Relaxed structures from a DFT study of interstitial Li in GeO2 (P3121)

They can include metastable forms and reference structures, such as a clean host or a free molecule. Learned potentials proposed many of the starting structures, and made any amorphous part.

A periodic cell (Ge24LiO48, charge +1), relaxed in r2SCAN:
73
Lattice="-4.9875 -8.6387 0 -9.9751 0 0 0 0 -11.3487" pbc="T T T"
Ge -11.186 -2.142 -11.345
Ge -6.088 -1.937 -11.343
O -9.245 -4.697 -10.86
O -4.181 -4.631 -10.814
O -1.662 -0.49 -10.828
O -6.694 -0.363 -10.841
O -13.774 -7.432 -10.097
O -8.726 -7.331 -9.972
O -6.306 -3.003 -9.951
O -11.334 -3.117 -9.905
Ge -2.723 -0.027 -9.457
Ge -10.229 -4.406 -9.422
Ge -5.251 -4.307 -9.43
Ge -7.671 -0.014 -9.412
O -11.248 -5.762 -8.961
O -6.234 -5.701 -9.008
O -3.765 -1.363 -8.996
O -8.761 -1.333 -8.993
O -6.68 -8.297 -8.073
O -11.708 -8.304 -7.984
O -9.218 -3.979 -8.044
O -4.258 -3.95 -8.021
Ge -6.068 -6.723 -7.57
Ge -8.594 -2.397 -7.581
Ge -3.603 -2.385 -7.553
Ge -11.051 -6.74 -7.499
O -9.371 -6.969 -7.052
O -4.384 -6.94 -7.095
O -6.913 -2.609 -7.105
O -1.929 -2.628 -7.077
O -6.883 -6.01 -6.178
O -9.403 -1.696 -6.178
O -4.434 -1.648 -6.18
O -11.885 -6.004 -6.135
Ge -8.547 -6.258 -5.655
Ge -13.569 -6.241 -5.675
Ge -11.074 -1.933 -5.68
Ge -6.111 -1.893 -5.703
O -9.185 -4.687 -5.184
O -4.212 -4.657 -5.214
O -1.719 -0.361 -5.184
O -6.737 -0.331 -5.181
O -13.78 -7.276 -4.254
O -11.262 -2.99 -4.277
O -6.307 -2.956 -4.301
O -8.747 -7.309 -4.248
Ge -5.271 -4.298 -3.854
Ge -12.745 -8.623 -3.784
Ge -10.224 -4.328 -3.803
Ge -2.728 -0.017 -3.778
O -6.304 -5.647 -3.378
O -11.259 -5.669 -3.322
O -3.772 -1.357 -3.311
O -8.813 -1.304 -3.279
O -6.707 -8.26 -2.369
O -9.237 -3.963 -2.375
O -4.331 -3.99 -2.386
O -11.771 -8.264 -2.349
Ge -6.13 -6.647 -1.952
Ge -11.064 -6.713 -1.918
Ge -8.609 -2.393 -1.906
Ge -3.655 -2.435 -1.924
O -9.403 -6.972 -1.408
O -1.996 -2.772 -1.423
O -6.948 -2.608 -1.384
O -4.509 -6.995 -1.274
O -11.874 -5.964 -0.524
O -6.921 -5.988 -0.518
O -9.538 -1.708 -0.532
O -4.419 -1.712 -0.506
Li -14.852 -8.486 -0.047
Ge -8.589 -6.252 -0.017
Ge -13.524 -6.165 0

A periodic cell (Ge24LiO48, charge +1), relaxed in r2SCAN:
73
Lattice="-4.9875 -8.6387 0 -9.9751 0 0 0 0 -11.3487" pbc="T T T"
Ge -13.562 -6.312 -11.344
Ge -11.076 -1.976 -11.329
Ge -6.086 -1.944 -11.335
O -9.137 -4.66 -10.854
O -4.149 -4.726 -10.846
O -1.705 -0.4 -10.832
O -6.717 -0.392 -10.717
Li -10.707 -7.368 -10.4
O -8.77 -7.337 -10.091
O -13.839 -7.376 -9.954
O -11.288 -3.088 -9.961
O -6.279 -3.043 -9.975
Ge -10.196 -4.368 -9.463
Ge -5.218 -4.355 -9.478
Ge -2.755 -0.02 -9.473
Ge -7.886 -0.093 -9.385
O -11.111 -5.847 -9.064
O -6.294 -5.665 -9.004
O -3.842 -1.311 -8.982
O -8.883 -1.443 -8.929
O -11.777 -8.292 -8.061
O -4.224 -3.964 -8.071
O -6.794 -8.25 -8.048
O -9.276 -4.04 -7.998
Ge -6.147 -6.687 -7.567
Ge -3.639 -2.378 -7.575
Ge -11.133 -6.743 -7.505
Ge -8.651 -2.47 -7.493
O -4.475 -6.931 -7.069
O -6.955 -2.637 -7.077
O -1.957 -2.574 -7.095
O -9.47 -7.002 -7.012
O -6.976 -5.962 -6.188
O -11.977 -5.923 -6.21
O -4.463 -1.684 -6.178
O -9.448 -1.717 -6.118
Ge -8.632 -6.229 -5.655
Ge -3.667 -6.196 -5.679
Ge -6.136 -1.906 -5.689
Ge -1.169 -1.888 -5.671
O -9.28 -4.658 -5.192
O -4.265 -4.614 -5.202
O -6.779 -0.327 -5.239
O -1.779 -0.306 -5.198
O -13.77 -7.25 -4.266
O -11.328 -2.934 -4.258
O -6.326 -2.93 -4.26
O -8.795 -7.251 -4.221
Ge -12.732 -8.597 -3.805
Ge -7.749 -8.596 -3.771
Ge -10.258 -4.243 -3.779
Ge -5.262 -4.249 -3.787
O -6.257 -5.632 -3.339
O -8.801 -1.26 -3.272
O -3.79 -1.297 -3.284
O -11.327 -5.547 -3.247
O -11.643 -8.257 -2.449
O -6.708 -8.252 -2.381
O -9.219 -3.908 -2.389
O -4.276 -3.909 -2.362
Ge -11.036 -6.688 -1.952
Ge -6.002 -6.7 -1.965
Ge -3.603 -2.355 -1.884
Ge -8.591 -2.339 -1.892
O -4.33 -6.946 -1.46
O -9.372 -6.903 -1.399
O -6.915 -2.564 -1.408
O -1.938 -2.643 -1.386
O -6.776 -5.984 -0.53
O -9.403 -1.698 -0.457
O -4.426 -1.642 -0.479
O -11.824 -6.261 -0.393
Ge -8.444 -6.174 -0.074

A periodic cell (Ge24LiO48, charge +1), relaxed in r2SCAN:
73
Lattice="-4.9875 -8.6387 0 -9.9751 0 0 0 0 -11.3487" pbc="T T T"
Ge -13.538 -6.302 -11.335
Ge -8.553 -6.28 -11.326
O -4.167 -4.734 -10.815
O -1.659 -0.409 -10.848
O -6.577 -0.33 -10.827
O -9.17 -4.717 -10.721
Li -8.127 -3.095 -10.575
O -13.767 -7.432 -9.987
O -8.77 -7.374 -9.968
O -11.305 -3.055 -9.958
O -6.216 -3.018 -10.043
Ge -7.68 -0.06 -9.467
Ge -2.722 -0.05 -9.475
Ge -10.34 -4.408 -9.391
Ge -5.207 -4.362 -9.448
O -8.572 -1.559 -9.094
O -6.326 -5.627 -8.965
O -3.786 -1.373 -9.005
O -11.344 -5.762 -8.947
O -6.716 -8.294 -8.068
O -11.782 -8.348 -7.987
O -9.272 -3.991 -8.041
O -4.252 -3.96 -8.026
Ge -6.13 -6.708 -7.57
Ge -3.634 -2.383 -7.552
Ge -11.139 -6.78 -7.5
Ge -8.607 -2.438 -7.528
O -9.449 -6.973 -7.067
O -4.444 -6.896 -7.098
O -1.96 -2.618 -7.062
O -6.954 -2.697 -6.995
O -6.95 -6.017 -6.171
O -9.455 -1.593 -6.244
O -4.466 -1.649 -6.183
O -11.939 -6.004 -6.138
Ge -8.626 -6.231 -5.687
Ge -3.657 -6.189 -5.684
Ge -1.137 -1.865 -5.692
Ge -6.123 -1.906 -5.646
O -9.256 -4.647 -5.243
O -4.287 -4.617 -5.203
O -6.755 -0.322 -5.202
O -1.753 -0.288 -5.218
O -13.796 -7.232 -4.264
O -8.802 -7.25 -4.253
O -11.23 -2.902 -4.265
O -6.28 -2.903 -4.189
Ge -7.727 -8.567 -3.795
Ge -12.717 -8.535 -3.792
Ge -10.206 -4.259 -3.805
Ge -5.25 -4.271 -3.763
O -11.268 -5.555 -3.264
O -6.287 -5.6 -3.263
O -3.736 -1.31 -3.343
O -8.782 -1.214 -3.261
O -9.11 -3.915 -2.456
O -11.677 -8.216 -2.402
O -6.728 -8.232 -2.378
O -4.199 -3.932 -2.38
Ge -3.485 -2.382 -1.974
Ge -8.517 -2.344 -1.954
Ge -6.072 -6.675 -1.88
Ge -11.049 -6.646 -1.896
O -1.819 -2.635 -1.463
O -9.371 -6.876 -1.417
O -4.397 -6.942 -1.406
O -6.913 -2.636 -1.262
O -11.863 -6.026 -0.452
O -4.253 -1.658 -0.54
O -6.881 -6.004 -0.45
O -9.327 -1.899 -0.415
Ge -11.053 -1.989 0
Ge -5.899 -1.856 -0.022

A periodic cell (Ge54LiO108, charge +1), relaxed in r2SCAN:
163
Lattice="7.4813 -4.3193 -11.3487 0 8.6387 -11.3487 7.4813 4.3193 11.3487" pbc="T T T"
O 8.034 2.638 -17.535
Ge 6.36 2.408 -17.042
O 5.723 3.973 -16.551
O 6.181 1.357 -15.632
O 8.648 5.64 -15.639
O 3.677 5.657 -15.615
Ge 7.236 0.038 -15.157
Ge 9.667 4.288 -15.165
Ge 4.717 4.318 -15.138
O 8.639 2.952 -14.66
O 6.17 7.305 -14.65
O 11.162 7.3 -14.64
O 8.223 0.349 -13.722
O 10.66 4.649 -13.749
O 5.726 4.678 -13.734
Ge 6.372 6.242 -13.254
Ge 11.285 6.211 -13.262
Ge 8.856 1.926 -13.236
O 5.546 1.688 -12.754
O 8.042 6.008 -12.753
O 3.018 6.025 -12.729
O 8.036 2.62 -11.835
O 5.551 6.933 -11.849
O 10.525 6.926 -11.84
Ge 6.36 2.392 -11.354
Ge 3.89 6.691 -11.343
Ge 8.846 6.7 -11.34
O 10.717 3.946 -10.863
O 5.727 3.956 -10.861
O 3.266 8.265 -10.854
O 8.225 8.271 -10.856
O 8.269 -0.319 -10.815
O 13.284 8.164 -10.824
O 8.662 -3.108 -10.092
O 6.164 1.333 -9.948
O 11.16 1.318 -9.944
O 13.61 5.532 -9.912
O 3.679 5.64 -9.944
O 8.665 5.642 -9.94
Ge 4.723 4.309 -9.45
Ge 9.705 4.307 -9.46
Ge 7.216 8.633 -9.451
Ge 12.217 8.616 -9.454
Ge 7.21 0.025 -9.429
Ge 2.3 8.626 -9.424
O 6.215 -1.363 -9.002
O 3.678 2.979 -8.966
O 8.669 2.974 -8.964
O 1.212 7.312 -8.982
O 6.171 7.302 -8.968
O 11.18 7.285 -8.982
O 5.734 4.675 -8.051
O 10.72 4.666 -8.058
O 13.257 8.991 -8.081
O 8.221 0.366 -8.028
O 3.262 9.02 -8.02
O 8.23 8.994 -8.05
Ge 6.374 -2.389 -7.569
Ge 3.876 1.925 -7.562
Ge 1.376 6.242 -7.574
Ge 6.366 6.243 -7.566
Ge 11.347 6.232 -7.566
Ge 8.865 1.935 -7.549
O 8.057 -2.616 -7.102
O 5.551 1.687 -7.076
O 10.538 1.684 -7.064
O 3.051 6.015 -7.092
O 8.04 6.008 -7.077
O 13.026 6.015 -7.087
O 5.545 -1.693 -6.177
O 3.054 2.617 -6.159
O 8.043 2.629 -6.151
O 5.545 6.943 -6.166
O 10.532 6.941 -6.171
O 10.54 -1.682 -6.148
O 13.03 2.599 -6.146
Ge 3.873 -1.933 -5.675
Ge 8.859 -1.929 -5.681
Ge 1.382 2.389 -5.668
Ge 6.367 2.387 -5.673
Ge 11.352 2.381 -5.661
Ge 3.871 6.701 -5.684
Ge 8.859 6.7 -5.675
O 3.241 -0.365 -5.174
O 8.222 -0.367 -5.19
O 0.759 3.969 -5.202
O 5.736 3.958 -5.196
O 10.725 3.951 -5.182
O 3.221 8.264 -5.203
O 8.227 8.269 -5.181
O 6.17 1.331 -4.27
O 11.172 1.328 -4.251
O 3.674 5.648 -4.28
O 8.67 5.647 -4.271
O 6.18 9.966 -4.259
O 1.189 1.351 -4.246
Ge 2.227 0.005 -3.781
Ge 7.213 -0.002 -3.786
Ge 12.207 -0.009 -3.772
Ge 4.726 4.323 -3.796
Ge 9.709 4.314 -3.782
Ge 7.207 8.618 -3.785
O 3.687 2.982 -3.316
O 8.667 2.982 -3.297
O 13.659 3.025 -3.336
O 6.165 7.293 -3.29
O 11.16 7.304 -3.3
O 8.641 11.657 -3.266
O 8.226 0.354 -2.383
O 13.224 0.392 -2.37
O 5.726 4.671 -2.382
O 10.724 4.675 -2.381
O 8.207 8.999 -2.371
O 3.195 0.379 -2.348
Ge 3.899 1.934 -1.917
Ge 8.854 1.924 -1.898
Ge 13.802 1.998 -1.931
Ge 6.361 6.236 -1.888
Ge 11.354 6.246 -1.898
Ge 8.841 10.561 -1.9
O 5.555 1.681 -1.399
O 10.529 1.685 -1.404
O 3.046 6.002 -1.401
O 8.037 6.002 -1.407
O 5.472 10.215 -1.42
O 0.464 1.646 -1.27
O 8.045 2.617 -0.488
O 13.008 2.647 -0.499
O 3.074 2.672 -0.525
O 5.543 6.932 -0.485
O 10.535 6.939 -0.494
O 7.916 11.262 -0.531
Li 0.096 0.158 -0.035
Ge 6.374 2.381 0.006
Ge 11.333 2.394 -0.007
Ge 1.427 2.472 0.001
Ge 3.868 6.696 0.002
Ge 8.864 6.689 -0.008
Ge 6.263 10.835 0.004
O 5.733 3.947 0.487
O 10.711 3.953 0.5
O 8.22 8.256 0.492
O 6.173 1.326 1.407
O 11.199 1.306 1.378
O 8.667 5.648 1.407
Ge 4.723 4.309 1.888
Ge 9.704 4.318 1.906
Ge 7.227 8.554 1.92
O 3.671 2.973 2.373
O 8.673 2.976 2.384
O 6.183 7.233 2.401
O 5.721 4.633 3.311
O 10.726 4.674 3.301
O 8.233 8.988 3.299
Ge 8.863 1.921 3.789
Ge 3.893 1.959 3.805
Ge 6.363 6.192 3.817
O 5.562 1.703 4.284
O 10.543 1.691 4.268
O 8.044 5.985 4.292
O 8.058 2.618 5.2
Ge 6.385 2.386 5.691
O 5.751 3.952 6.185

A periodic cell (Ge24LiO48, charge +1), relaxed in r2SCAN:
73
Lattice="-4.9875 -8.6387 0 -9.9751 0 0 0 0 -11.3487" pbc="T T T"
Ge -3.673 -6.303 -11.345
Ge -1.106 -1.745 -11.304
O -9.43 -4.729 -10.919
O -4.178 -4.69 -10.851
O -6.763 -0.361 -10.878
O -1.746 -0.216 -10.783
O -11.28 -3.05 -10.096
O -13.779 -7.32 -9.918
O -8.836 -7.246 -9.892
O -6.271 -2.991 -9.947
Ge -5.208 -4.303 -9.454
Ge -12.71 -8.634 -9.442
Ge -7.777 -8.552 -9.373
Ge -10.205 -4.27 -9.373
O -6.238 -5.648 -8.97
O -3.753 -1.324 -8.972
O -11.292 -5.564 -8.894
O -8.752 -1.334 -8.94
O -11.672 -8.254 -8.069
O -4.192 -3.943 -8.056
O -6.748 -8.227 -7.986
O -9.12 -3.938 -8.047
Ge -3.545 -2.383 -7.57
Ge -11.067 -6.688 -7.542
Ge -6.055 -6.669 -7.539
Ge -8.504 -2.363 -7.525
O -9.382 -6.908 -7.081
O -4.383 -6.936 -7.067
O -6.829 -2.624 -7.075
O -1.849 -2.596 -7.13
O -11.867 -6.042 -6.106
O -6.882 -5.974 -6.14
O -9.356 -1.716 -6.122
O -4.338 -1.701 -6.144
Ge -8.553 -6.248 -5.665
Ge -11.044 -1.953 -5.672
Ge -6.011 -1.953 -5.655
Ge -13.549 -6.275 -5.641
O -6.704 -0.399 -5.201
O -1.679 -0.382 -5.162
O -9.165 -4.682 -5.122
O -4.199 -4.708 -5.145
O -13.768 -7.361 -4.263
O -8.768 -7.331 -4.285
O -11.309 -3.045 -4.306
O -6.23 -2.991 -4.245
Ge -10.267 -4.365 -3.789
Ge -5.22 -4.348 -3.753
Ge -7.768 -0.09 -3.831
Ge -2.738 -0.024 -3.799
O -11.296 -5.706 -3.281
O -6.3 -5.654 -3.279
O -8.808 -1.423 -3.339
O -3.783 -1.359 -3.326
O -11.758 -8.399 -2.397
O -6.787 -8.295 -2.343
O -4.208 -3.97 -2.342
O -9.454 -3.93 -2.261
Ge -11.106 -6.848 -1.942
Ge -6.168 -6.716 -1.875
Ge -8.648 -2.397 -1.878
Ge -3.647 -2.364 -1.891
O -9.449 -7.022 -1.386
O -4.505 -7 -1.375
O -6.991 -2.692 -1.371
O -1.984 -2.58 -1.282
O -11.98 -6.061 -0.585
Li -11.357 -4.281 -0.581
O -6.996 -5.973 -0.496
O -4.483 -1.655 -0.516
O -9.424 -1.585 -0.504
Ge -8.655 -6.265 0.001
Ge -6.144 -1.938 -0.011

A periodic cell (Ge24LiO48, charge +1), relaxed in HSE06:
73
Lattice="-4.9875 -8.6387 0 -9.9751 0 0 0 0 -11.3487" pbc="T T T"
Ge -11.186 -2.134 -11.345
Ge -6.102 -1.961 -11.339
O -9.237 -4.754 -10.833
O -4.174 -4.69 -10.783
O -1.663 -0.516 -10.802
O -6.686 -0.415 -10.81
O -13.734 -7.454 -10.122
O -8.682 -7.362 -10.009
O -6.257 -3.034 -9.978
O -11.285 -3.133 -9.948
Ge -2.703 -0.029 -9.456
Ge -10.203 -4.396 -9.43
Ge -5.223 -4.311 -9.428
Ge -7.656 -0.017 -9.422
O -6.195 -5.673 -8.975
O -8.725 -1.309 -8.964
O -3.726 -1.334 -8.962
O -11.203 -5.722 -8.937
O -6.682 -8.247 -8.105
O -9.22 -3.924 -8.081
O -11.717 -8.247 -8.026
O -4.256 -3.9 -8.048
Ge -6.082 -6.704 -7.57
Ge -8.609 -2.376 -7.581
Ge -3.616 -2.363 -7.553
Ge -11.067 -6.716 -7.508
O -4.433 -6.919 -7.064
O -6.961 -2.58 -7.075
O -9.422 -6.943 -7.024
O -1.976 -2.602 -7.044
O -11.93 -6.033 -6.168
O -6.931 -6.041 -6.206
O -9.451 -1.721 -6.209
O -4.478 -1.675 -6.207
Ge -13.581 -6.263 -5.675
Ge -8.562 -6.281 -5.658
Ge -11.087 -1.956 -5.678
Ge -6.121 -1.918 -5.701
O -9.182 -4.739 -5.155
O -4.217 -4.712 -5.182
O -6.738 -0.388 -5.155
O -1.716 -0.415 -5.151
O -13.738 -7.309 -4.287
O -8.702 -7.336 -4.279
O -11.217 -3.021 -4.305
O -6.258 -2.989 -4.33
Ge -12.721 -8.627 -3.787
Ge -10.198 -4.33 -3.803
Ge -5.244 -4.303 -3.845
Ge -2.704 -0.017 -3.777
O -11.214 -5.643 -3.297
O -6.253 -5.629 -3.337
O -3.726 -1.329 -3.273
O -8.766 -1.281 -3.248
O -11.767 -8.216 -2.384
O -6.707 -8.215 -2.397
O -9.234 -3.915 -2.405
O -4.32 -3.933 -2.412
Ge -11.078 -6.693 -1.922
Ge -6.14 -6.636 -1.942
Ge -8.622 -2.376 -1.906
Ge -3.662 -2.408 -1.916
O -9.452 -6.949 -1.382
O -2.036 -2.733 -1.383
O -6.997 -2.582 -1.349
O -4.55 -6.972 -1.246
O -11.925 -5.987 -0.558
O -9.566 -1.72 -0.56
O -6.97 -6.006 -0.55
O -4.467 -1.737 -0.528
Li -14.854 -8.486 -0.042
Ge -8.601 -6.278 -0.021
Ge -13.537 -6.191 0

A periodic cell (Ge24LiO48, net moment 1 μB), relaxed in HSE06:
73
Lattice="-4.9875 -8.6387 0 -9.9751 0 0 0 0 -11.3487" pbc="T T T"
Ge -13.449 -6.281 -11.317
Ge -6.096 -1.979 -11.331
Li -4.927 -8.486 -11.249
O -9.149 -4.786 -10.839
O -4.099 -4.752 -10.786
O -1.701 -0.576 -10.789
O -6.653 -0.44 -10.75
O -13.664 -7.426 -9.966
O -8.677 -7.375 -10.035
O -11.267 -3.196 -9.994
O -6.227 -3.093 -10.002
Ge -10.168 -4.446 -9.477
Ge -5.182 -4.373 -9.472
Ge -2.734 -0.052 -9.461
Ge -7.612 -0.034 -9.356
O -6.17 -5.717 -8.996
O -3.761 -1.357 -8.975
O -11.183 -5.744 -8.937
O -8.71 -1.32 -8.95
O -6.7 -8.275 -8.113
O -9.228 -3.94 -8.101
O -4.265 -3.928 -8.058
O -11.663 -8.264 -7.965
Ge -6.092 -6.732 -7.58
Ge -8.633 -2.4 -7.577
Ge -3.654 -2.382 -7.562
Ge -11.072 -6.695 -7.478
O -6.985 -2.565 -7.063
O -4.46 -6.961 -7.025
O -9.43 -6.904 -6.995
O -2.014 -2.597 -7.045
O -11.982 -5.974 -6.184
O -6.948 -6.023 -6.247
O -9.489 -1.735 -6.22
O -4.509 -1.643 -6.244
Ge -3.651 -6.225 -5.662
Ge -1.153 -1.939 -5.681
Ge -6.149 -1.842 -5.715
Ge -8.551 -6.263 -5.623
O -9.202 -4.719 -5.158
O -4.33 -4.697 -5.196
O -1.733 -0.395 -5.157
O -6.781 -0.311 -5.186
O -8.747 -7.368 -4.304
O -11.243 -3.015 -4.316
O -6.278 -2.856 -4.318
O -13.73 -7.247 -4.249
Ge -5.42 -4.302 -3.876
Ge -12.705 -8.567 -3.764
Ge -10.206 -4.305 -3.799
Ge -7.67 -8.618 -3.741
O -6.616 -5.491 -3.469
O -11.199 -5.624 -3.267
O -3.711 -1.312 -3.284
O -8.756 -1.225 -3.243
O -4.418 -3.934 -2.471
O -11.679 -8.205 -2.404
O -6.664 -8.16 -2.414
O -9.263 -3.853 -2.404
Ge -5.947 -6.546 -2.055
Ge -3.705 -2.439 -1.969
Ge -11.009 -6.682 -1.897
Ge -8.64 -2.322 -1.903
O -9.369 -6.935 -1.413
O -2.08 -2.776 -1.41
O -7.025 -2.549 -1.335
O -4.385 -7.192 -1.131
O -4.473 -1.764 -0.551
O -9.602 -1.718 -0.553
O -6.834 -6.082 -0.54
O -11.822 -6.013 -0.497
Ge -8.468 -6.296 -0.059
Ge -11.223 -2.172 -0.03

A periodic cell (Ge24LiO48, charge +1), relaxed in DD-RSH-CAM:
73
Lattice="-4.9875 -8.6387 0 -9.9751 0 0 0 0 -11.3487" pbc="T T T"
Ge -11.182 -2.125 -11.347
Ge -6.112 -1.982 -11.34
O -9.229 -4.804 -10.8
O -6.681 -0.468 -10.771
O -1.647 -0.54 -10.775
O -4.172 -4.752 -10.745
O -13.7 -7.488 -10.159
O -8.641 -7.396 -10.05
O -11.233 -3.145 -9.991
O -6.212 -3.064 -10.011
Ge -2.68 -0.028 -9.459
Ge -10.182 -4.385 -9.434
Ge -5.203 -4.315 -9.427
Ge -7.648 -0.02 -9.428
O -11.168 -5.677 -8.904
O -6.162 -5.645 -8.936
O -8.697 -1.284 -8.936
O -3.679 -1.308 -8.931
O -11.728 -8.187 -8.068
O -6.677 -8.2 -8.141
O -9.216 -3.868 -8.119
O -4.252 -3.852 -8.08
Ge -6.094 -6.69 -7.569
Ge -8.616 -2.355 -7.581
Ge -3.624 -2.346 -7.554
Ge -11.083 -6.693 -7.517
O -9.474 -6.925 -6.991
O -4.481 -6.903 -7.03
O -7.002 -2.556 -7.046
O -2.019 -2.578 -7.01
O -11.975 -6.058 -6.2
O -6.982 -6.073 -6.237
O -9.497 -1.739 -6.244
O -4.521 -1.698 -6.241
Ge -13.592 -6.285 -5.676
Ge -8.579 -6.3 -5.66
Ge -11.097 -1.971 -5.677
Ge -6.128 -1.943 -5.7
O -4.218 -4.767 -5.152
O -9.179 -4.787 -5.121
O -1.712 -0.464 -5.113
O -6.74 -0.448 -5.125
O -6.215 -3.025 -4.364
O -8.662 -7.36 -4.309
O -13.698 -7.342 -4.322
O -11.174 -3.047 -4.34
Ge -12.703 -8.632 -3.788
Ge -10.176 -4.329 -3.802
Ge -5.217 -4.308 -3.838
Ge -2.684 -0.013 -3.775
O -11.171 -5.617 -3.266
O -6.197 -5.609 -3.294
O -8.728 -1.255 -3.214
O -3.683 -1.296 -3.235
O -11.759 -8.173 -2.422
O -6.704 -8.178 -2.423
O -9.235 -3.86 -2.433
O -4.299 -3.883 -2.446
Ge -11.089 -6.679 -1.925
Ge -6.147 -6.631 -1.934
Ge -8.633 -2.354 -1.902
Ge -3.665 -2.386 -1.916
O -9.499 -6.927 -1.348
O -2.074 -2.692 -1.344
O -7.048 -2.561 -1.308
O -4.598 -6.964 -1.206
O -11.979 -6.014 -0.598
O -7.02 -6.026 -0.589
O -4.513 -1.76 -0.559
O -9.596 -1.715 -0.587
Li -14.86 -8.493 -0.035
Ge -8.614 -6.297 -0.019
Ge -13.551 -6.218 -0.001

A periodic cell (Ge24LiO48, net moment 1 μB), relaxed in DD-RSH-CAM:
73
Lattice="-4.9875 -8.6387 0 -9.9751 0 0 0 0 -11.3487" pbc="T T T"
Ge -13.476 -6.318 -11.31
Ge -6.097 -1.998 -11.334
Li -4.929 -8.513 -11.223
O -9.145 -4.843 -10.812
O -1.676 -0.614 -10.755
O -4.095 -4.817 -10.742
O -6.639 -0.498 -10.704
O -8.625 -7.407 -10.088
O -13.625 -7.463 -9.983
O -11.213 -3.221 -10.043
O -6.176 -3.123 -10.041
Ge -10.147 -4.448 -9.481
Ge -5.161 -4.375 -9.465
Ge -2.707 -0.051 -9.47
Ge -7.599 -0.048 -9.356
O -6.138 -5.686 -8.954
O -11.151 -5.712 -8.911
O -8.681 -1.307 -8.919
O -3.717 -1.325 -8.946
O -6.7 -8.226 -8.148
O -9.223 -3.897 -8.142
O -4.261 -3.873 -8.09
O -11.677 -8.219 -7.993
Ge -6.107 -6.716 -7.577
Ge -8.64 -2.39 -7.577
Ge -3.661 -2.357 -7.564
Ge -11.099 -6.679 -7.487
O -9.492 -6.884 -6.958
O -4.512 -6.943 -6.993
O -2.058 -2.571 -7.008
O -7.025 -2.549 -7.037
O -7.005 -6.054 -6.277
O -9.534 -1.765 -6.256
O -4.554 -1.659 -6.279
O -12.036 -5.998 -6.221
Ge -3.67 -6.243 -5.661
Ge -1.16 -1.958 -5.676
Ge -6.157 -1.869 -5.715
Ge -8.574 -6.275 -5.63
O -4.352 -4.754 -5.164
O -6.781 -0.368 -5.164
O -9.204 -4.761 -5.124
O -1.719 -0.443 -5.121
O -6.242 -2.89 -4.353
O -8.7 -7.38 -4.333
O -13.688 -7.282 -4.29
O -11.204 -3.044 -4.346
Ge -5.405 -4.308 -3.859
Ge -12.689 -8.575 -3.774
Ge -10.185 -4.304 -3.792
Ge -7.633 -8.59 -3.744
O -6.609 -5.456 -3.442
O -11.162 -5.594 -3.23
O -3.648 -1.256 -3.238
O -8.711 -1.207 -3.213
O -6.639 -8.094 -2.453
O -4.395 -3.856 -2.514
O -11.684 -8.161 -2.441
O -9.261 -3.801 -2.432
Ge -5.936 -6.512 -2.053
Ge -3.696 -2.397 -1.971
Ge -11.03 -6.671 -1.898
Ge -8.645 -2.303 -1.9
O -9.419 -6.913 -1.386
O -2.111 -2.735 -1.373
O -7.068 -2.525 -1.293
O -4.449 -7.216 -1.069
O -6.876 -6.087 -0.591
O -4.513 -1.772 -0.585
O -9.624 -1.723 -0.579
O -11.883 -6.056 -0.527
Ge -8.477 -6.313 -0.076
Ge -11.211 -2.173 -0.031
